Relaxed structures: HfTiSi2

Biaxial strain was applied to HfTiSi2 in the (001) plane. Positive strain is tensile. Indices refer to the conventional cell of the ordered crystal (Pmc21). The atoms and the rest of the lattice relaxed, so that the only stress is the imposed one.

HfTiSi2 (Pmc21), +1.5% biaxial strain in the (001) plane, relaxed in LDA (VASP):
{"group": "Pmc2_1", "cell": {"a": 3.72, "b": 10.251, "c": 6.548}, "sites": [["Hf", "2a", 0, 0.3076, 0.1733], ["Hf", "2b", 0.5, 0.4378, 0.8316], ["Si", "2a", 0, 0.0466, 0.0407], ["Si", "2a", 0, 0.4395, 0.5465], ["Si", "2b", 0.5, 0.187, 0.9483], ["Si", "2b", 0.5, 0.2942, 0.464], ["Ti", "2a", 0, 0.1865, 0.6766], ["Ti", "2b", 0.5, 0.0599, 0.319]]}

HfTiSi2 (Pmc21), +3% biaxial strain in the (001) plane, relaxed in LDA (VASP):
{"group": "Pmc2_1", "cell": {"a": 3.775, "b": 10.403, "c": 6.469}, "sites": [["Hf", "2a", 0, 0.3073, 0.1716], ["Hf", "2b", 0.5, 0.438, 0.8334], ["Si", "2a", 0, 0.0473, 0.0414], ["Si", "2a", 0, 0.4393, 0.5469], ["Si", "2b", 0.5, 0.1868, 0.9477], ["Si", "2b", 0.5, 0.2949, 0.4636], ["Ti", "2a", 0, 0.1866, 0.6741], ["Ti", "2b", 0.5, 0.0598, 0.3213]]}

HfTiSi2 (Pmc21), +4.5% biaxial strain in the (001) plane, relaxed in LDA (VASP):
{"group": "Pmc2_1", "cell": {"a": 3.83, "b": 10.554, "c": 6.391}, "sites": [["Hf", "2a", 0, 0.3069, 0.17], ["Hf", "2b", 0.5, 0.4383, 0.8352], ["Si", "2a", 0, 0.048, 0.0419], ["Si", "2a", 0, 0.4392, 0.5472], ["Si", "2b", 0.5, 0.1865, 0.9472], ["Si", "2b", 0.5, 0.2955, 0.4633], ["Ti", "2a", 0, 0.1867, 0.6717], ["Ti", "2b", 0.5, 0.0596, 0.3235]]}

HfTiSi2 (Pmc21), +4.5% biaxial strain in the (001) plane, other dimensions held, relaxed in LDA (VASP):
{"group": "Pmc2_1", "cell": {"a": 3.83, "b": 10.554, "c": 6.632}, "sites": [["Hf", "2a", 0, 0.3074, 0.1728], ["Hf", "2b", 0.5, 0.4381, 0.8313], ["Si", "2a", 0, 0.0474, 0.0418], ["Si", "2a", 0, 0.4404, 0.546], ["Si", "2b", 0.5, 0.1876, 0.9487], ["Si", "2b", 0.5, 0.2947, 0.4632], ["Ti", "2a", 0, 0.1871, 0.6758], ["Ti", "2b", 0.5, 0.0594, 0.3204]]}
